Relaxed structures: HfTi5N6

Films of HfTi5N6 with (100) faces were cut to different thicknesses. Each has the bulk's composition, and bare surfaces. Indices refer to the conventional cell of the ordered crystal (C2/m). On the cubic axes of the simpler crystal in which Ti and Hf aren't told apart, (100) is of the type {110}. The in-plane lattice was held at the bulk's, and all atoms relaxed.

The (100) surface of HfTi5N6 (C2/m), 4.5 Å film, relaxed in PBEsol (Quantum ESPRESSO):
12
Lattice="4.2668 0 0 0 6.0358 0 0 0 16.0911" pbc="T T F"
N 2.133 3.071 6.547
N 2.133 5.994 6.547
Ti 0 3.064 6.702
Ti 0 6.001 6.702
N 0 1.514 8.046
Hf 2.133 1.514 8.046
N 0 4.532 8.046
Ti 2.133 4.532 8.046
Ti 0 3.064 9.389
Ti 0 6.001 9.389
N 2.133 3.071 9.544
N 2.133 5.994 9.544

The (100) surface of HfTi5N6 (C2/m), 9.0 Å film, relaxed in PBEsol (Quantum ESPRESSO):
24
Lattice="4.2668 0 0 0 6.0358 0 0 0 20.615" pbc="T T F"
N 2.133 3.078 6.559
N 2.133 5.99 6.559
Ti 0 3.075 6.728
Ti 0 5.992 6.724
N 0 1.514 8.012
Hf 2.133 1.515 7.983
Ti 2.133 4.538 7.955
N 0 4.533 8.058
Ti 0 3.05 9.548
Ti 0 6.017 9.521
N 2.133 3.05 9.584
N 2.133 6.019 9.589
N 0 1.542 11.026
N 0 4.51 11.031
Ti 2.133 1.544 11.094
Ti 2.133 4.511 11.067
Hf 0 0.01 12.632
N 2.133 0.011 12.603
N 2.133 3.028 12.557
Ti 0 3.023 12.66
Ti 2.133 1.569 13.891
Ti 2.133 4.486 13.887
N 0 1.571 14.056
N 0 4.483 14.056

The (100) surface of HfTi5N6 (C2/m), 13.6 Å film, relaxed in PBEsol (Quantum ESPRESSO):
36
Lattice="4.2668 0 0 0 6.0358 0 0 0 25.1389" pbc="T T F"
N 2.133 3.08 6.575
N 2.133 5.992 6.572
Ti 0 3.073 6.742
Ti 0 5.997 6.731
N 0 1.515 8.012
Hf 2.133 1.516 7.994
Ti 2.133 4.539 7.958
N 0 4.534 8.056
Ti 0 6.021 9.539
Ti 0 3.046 9.574
N 2.133 3.049 9.595
N 2.133 6.022 9.603
N 0 1.547 11.038
N 0 4.509 11.043
Ti 2.133 1.558 11.112
Ti 2.133 4.499 11.076
Hf 0 0.011 12.569
N 2.133 0.011 12.569
Ti 0 3.029 12.569
N 2.133 3.029 12.569
Ti 2.133 4.499 14.027
N 0 1.549 14.096
Ti 2.133 1.558 14.063
N 0 4.51 14.101
N 2.133 0.035 15.536
N 2.133 3.009 15.543
Ti 0 0.036 15.6
Ti 0 3.011 15.565
N 0 1.523 17.083
N 0 4.542 17.127
Hf 2.133 4.541 17.145
Ti 2.133 1.519 17.181
Ti 0 0.061 18.408
Ti 0 2.984 18.397
N 2.133 0.066 18.567
N 2.133 2.977 18.564
